Relaxed structures: YScInN3

Films of YScInN3 with (010) faces were cut to different thicknesses. Each has the bulk's composition, and bare surfaces. Indices refer to the conventional cell of the ordered crystal (Imm2). The in-plane lattice was held at the bulk's, and all atoms relaxed.

The (010) surface of YScInN3 (Imm2), 4.7 Å film, relaxed in r2SCAN (VASP):
12
Lattice="9.8918 0 0 0 3.327 0 0 0 15.3471" pbc="T T F"
N 0.093 0 6.378
Y 8.265 1.663 6.387
N 6.541 0 6.583
Sc 1.671 1.663 6.605
N 3.251 0 6.664
In 4.91 1.663 6.668
Sc 6.617 0 8.742
In 9.856 0 8.679
N 8.197 1.663 8.683
N 1.595 1.663 8.764
Y 3.319 0 8.96
N 5.039 1.663 8.969

The (010) surface of YScInN3 (Imm2), 7.0 Å film, relaxed in r2SCAN (VASP):
18
Lattice="9.8918 0 0 0 3.327 0 0 0 17.6942" pbc="T T F"
N 0.082 0 6.534
N 3.217 0 6.493
N 6.551 0 6.541
In 4.928 1.663 6.522
Y 8.241 1.663 6.514
Sc 1.667 1.663 6.608
In 0.016 0 8.847
Y 3.373 0 8.847
Sc 6.566 0 8.847
N 1.684 1.663 8.847
N 5.04 1.663 8.847
N 8.137 1.663 8.847
Sc 1.667 1.663 11.086
N 0.082 0 11.16
N 3.217 0 11.201
N 6.551 0 11.153
In 4.928 1.663 11.172
Y 8.241 1.663 11.18

The (010) surface of YScInN3 (Imm2), 9.4 Å film, relaxed in r2SCAN (VASP):
24
Lattice="9.8918 0 0 0 3.327 0 0 0 20.0413" pbc="T T F"
N 0.083 0 6.468
N 3.237 0 6.533
Y 8.244 1.663 6.455
N 6.53 0 6.557
Sc 1.683 1.663 6.596
In 4.907 1.663 6.559
In 0.031 0 8.769
Sc 6.572 0 8.8
N 1.665 1.663 8.804
N 8.138 1.663 8.755
Y 3.333 0 8.914
N 5.036 1.663 8.923
N 0.09 0 11.119
Y 8.279 1.663 11.127
N 6.611 0 11.237
Sc 1.626 1.663 11.241
N 3.192 0 11.286
In 4.976 1.663 11.272
Sc 6.629 0 13.446
In 9.852 0 13.483
N 1.584 1.663 13.484
N 8.183 1.663 13.508
Y 3.298 0 13.586
N 5.028 1.663 13.573
